Relaxed structures: Ba6ZrO8

In Ba6ZrO8, every Zr atom was replaced by Ti or Hf. Each began in the structure of Ba6ZrO8, and the atoms and the lattice relaxed within its symmetry.

Ba6TiO8 (Fm-3m), unstable to distortion according to a learned potential, relaxed in r2SCAN (VASP):
{"group": "Fm-3m", "cell": {"a": 10.652}, "sites": [["Ba", "24d", 0, 0.25, 0.25], ["O", "8c", 0.25, 0.25, 0.25], ["O", "24e", 0, 0, 0.1932], ["Ti", "4a", 0, 0, 0]]}

Ba6HfO8 (Fm-3m), relaxed in r2SCAN (VASP):
{"group": "Fm-3m", "cell": {"a": 10.752}, "sites": [["Ba", "24d", 0, 0.25, 0.25], ["Hf", "4a", 0, 0, 0], ["O", "8c", 0.25, 0.25, 0.25], ["O", "24e", 0, 0, 0.1987]]}
